Relaxed structures: Sc2FePt

One point defect at a time was put into Sc2FePt: Pt-on-Fe antisite; O interstitial. The perfect cell has 32 atoms. Its lattice was held, and the atoms relaxed.

Sc2FePt (Fm-3m), relaxed in r2SCAN:
{"group": "Fm-3m", "cell": {"a": 6.385}, "sites": [["Fe", "4a", 0, 0, 0], ["Pt", "4b", 0, 0, 0.5], ["Sc", "8c", 0.25, 0.25, 0.25]]}

A neutral Pt-on-Fe antisite in Sc2FePt (Fm-3m), 32-atom cell, spin-polarized, relaxed in r2SCAN:
{"group": "Fm-3m", "cell": {"a": 12.769}, "sites": [["Fe", "4b", 0, 0, 0.5], ["Fe", "24d", 0, 0.25, 0.25], ["Pt", "4a", 0, 0, 0], ["Pt", "8c", 0.25, 0.25, 0.25], ["Pt", "24e", 0, 0, 0.2505], ["Sc", "32f", 0.1251, 0.1251, 0.3749], ["Sc", "32f", 0.1269, 0.1269, 0.1269]]}

A neutral Pt-on-Fe antisite in Sc2FePt (Fm-3m), 32-atom cell, spin-polarized, relaxed in PBEsol (doubtful):
{"group": "Fm-3m", "cell": {"a": 12.652}, "sites": [["Fe", "4b", 0, 0, 0.5], ["Fe", "24d", 0, 0.25, 0.25], ["Pt", "4a", 0, 0, 0], ["Pt", "8c", 0.25, 0.25, 0.25], ["Pt", "24e", 0, 0, 0.2506], ["Sc", "32f", 0.1245, 0.1245, 0.3755], ["Sc", "32f", 0.1271, 0.1271, 0.1271]]}

A neutral O interstitial in Sc2FePt (Fm-3m), 32-atom cell, spin-polarized, relaxed in r2SCAN:
{"group": "Fmm2", "cell": {"a": 12.769, "b": 12.769, "c": 12.769}, "sites": [["Fe", "4a", 0, 0, 0.5371], ["Fe", "4a", 0, 0, 0.9989], ["Fe", "8b", 0.25, 0.25, 0.497], ["Fe", "8c", 0, 0.248, 0.2508], ["Fe", "8d", 0.2478, 0, 0.2509], ["O", "4a", 0, 0, 0.3931], ["Pt", "4a", 0, 0, 0.2239], ["Pt", "4a", 0, 0, 0.7472], ["Pt", "8b", 0.25, 0.25, 0.2558], ["Pt", "8c", 0, 0.249, 0.5023], ["Pt", "8d", 0.249, 0, 0.5023], ["Sc", "16e", 0.1225, 0.1226, 0.3753], ["Sc", "16e", 0.1244, 0.1244, 0.8768], ["Sc", "16e", 0.1272, 0.1273, 0.1229], ["Sc", "16e", 0.1306, 0.1305, 0.63]]}

A neutral O interstitial in Sc2FePt (Fm-3m), 32-atom cell, spin-polarized, relaxed in PBEsol (doubtful):
33
Lattice="0 6.326 6.326 6.326 0 6.326 6.326 6.326 0" pbc="T T T"
Fe 3.163 3.151 0.05
Sc 1.54 1.527 1.564
Sc 4.7 4.716 1.65
Pt 3.163 2.783 3.187
Fe 6.296 3.154 3.187
O 3.163 4.913 3.188
Pt 6.311 6.326 3.187
Fe 6.356 9.48 3.187
Sc 1.626 4.716 4.724
Sc 4.7 4.716 4.724
Sc 4.786 1.527 4.81
Sc 7.906 4.748 4.77
Sc 4.748 7.94 4.772
Sc 7.866 7.853 4.81
Pt 6.326 3.196 6.35
Pt 3.163 6.326 6.335
Pt 6.326 9.522 6.35
Fe 9.489 9.478 6.323
Fe 6.326 6.286 6.35
Pt 9.489 6.326 6.365
Fe 6.326 12.612 6.35
Sc 4.746 4.748 7.93
Sc 4.786 7.853 7.89
Sc 7.904 7.94 7.928
Sc 11.074 7.94 7.928
Sc 7.906 11.074 7.93
Sc 7.952 4.716 7.976
Pt 6.341 6.326 9.513
Fe 9.489 6.749 9.513
Pt 9.489 9.547 9.513
Fe 9.489 12.622 9.513
Sc 7.904 7.94 11.098
Sc 11.072 11.074 11.096
